Relaxed structures: Mo3Sn

The outermost plane of Sn on both faces of a (0001) film of Mo3Sn was replaced by Si, Ga or Cd. The film has 16 atoms in its cell. They relaxed, at the in-plane lattice that an earlier step gave it.

A (0001) film of Mo3Sn, about 9 Å thick, relaxed in PBEsol (Quantum ESPRESSO):
16
Lattice="5.7003 0 0 -2.8502 4.9366 0 0 0 19.9992" pbc="T T F"
Sn 2.85 1.646 6.186
Mo 0 1.458 6.604
Mo -1.588 4.208 6.604
Mo 1.588 4.208 6.604
Mo 1.366 0.789 8.777
Mo 4.334 0.789 8.777
Mo 2.85 3.359 8.777
Sn 0 3.291 8.865
Sn 2.85 1.646 11.134
Mo 0 1.578 11.223
Mo -1.484 4.148 11.223
Mo 1.484 4.148 11.223
Mo 1.263 0.729 13.396
Mo 4.438 0.729 13.396
Mo 2.85 3.479 13.396
Sn 0 3.291 13.814

A (0001) film of Mo3Sn, about 9 Å thick, with Si for the outermost Sn, relaxed in PBEsol (Quantum ESPRESSO):
16
Lattice="5.7003 0 0 -2.8502 4.9366 0 0 0 20.6134" pbc="T T F"
Mo 0 1.441 6.892
Si 2.85 1.646 6.91
Mo -1.602 4.216 6.892
Mo 1.602 4.216 6.892
Mo 1.371 0.792 9.086
Mo 4.329 0.792 9.086
Mo 2.85 3.353 9.086
Sn 0 3.291 9.167
Sn 2.85 1.646 11.446
Mo 0 1.583 11.528
Mo -1.479 4.145 11.528
Mo 1.479 4.145 11.528
Mo 1.248 0.721 13.721
Mo 4.452 0.721 13.721
Si 0 3.291 13.703
Mo 2.85 3.496 13.721

A (0001) film of Mo3Sn, about 9 Å thick, with Ga for the outermost Sn, relaxed in PBEsol (Quantum ESPRESSO):
16
Lattice="5.7003 0 0 -2.8502 4.9366 0 0 0 20.6134" pbc="T T F"
Ga 2.85 1.646 6.749
Mo 0 1.456 6.935
Mo -1.589 4.209 6.935
Mo 1.589 4.209 6.935
Mo 1.348 0.778 9.087
Mo 4.352 0.778 9.087
Mo 2.85 3.38 9.087
Sn 0 3.291 9.168
Sn 2.85 1.646 11.445
Mo 0 1.557 11.527
Mo -1.502 4.158 11.527
Mo 1.502 4.158 11.527
Mo 1.261 0.728 13.678
Mo 4.439 0.728 13.678
Mo 2.85 3.48 13.678
Ga 0 3.291 13.864

A (0001) film of Mo3Sn, about 9 Å thick, with Cd for the outermost Sn, relaxed in PBEsol (Quantum ESPRESSO):
16
Lattice="5.7003 0 0 -2.8502 4.9366 0 0 0 20.6134" pbc="T T F"
Cd 2.85 1.646 6.502
Mo 0 1.485 6.962
Mo -1.564 4.194 6.962
Mo 1.564 4.194 6.962
Mo 1.346 0.777 9.072
Mo 4.354 0.777 9.072
Mo 2.85 3.383 9.072
Sn 0 3.291 9.2
Sn 2.85 1.646 11.413
Mo 0 1.554 11.542
Mo -1.504 4.16 11.542
Mo 1.504 4.16 11.542
Mo 1.286 0.742 13.651
Mo 4.415 0.742 13.651
Mo 2.85 3.452 13.651
Cd 0 3.291 14.112
